Relaxed structures: NiCuZn4

In NiCuZn4, every Ni atom was replaced by Fe or Ru. Each began in the structure of NiCuZn4, and the atoms and the lattice relaxed within its symmetry.

NiCuZn4 (P6/mmm), unstable to distortion according to a learned potential, relaxed in PBE (GPAW):
{"group": "P6/mmm", "cell": {"a": 4.189, "c": 5.232}, "sites": [["Cu", "1b", 0, 0, 0.5], ["Ni", "1a", 0, 0, 0], ["Zn", "4h", "1/3", "2/3", 0.2447]]}

FeCuZn4 (P6/mmm), spin-polarized, unstable to distortion according to a learned potential, relaxed in PBE (GPAW):
{"group": "P6/mmm", "cell": {"a": 4.201, "c": 5.326}, "sites": [["Cu", "1b", 0, 0, 0.5], ["Fe", "1a", 0, 0, 0], ["Zn", "4h", "1/3", "2/3", 0.2456]]}

RuCuZn4 (P6/mmm), held on the lattice of NiCuZn4, relaxed in PBE (GPAW):
{"group": "P6/mmm", "cell": {"a": 4.189, "c": 5.232}, "sites": [["Cu", "1b", 0, 0, 0.5], ["Ru", "1a", 0, 0, 0], ["Zn", "4h", "1/3", "2/3", 0.2449]]}
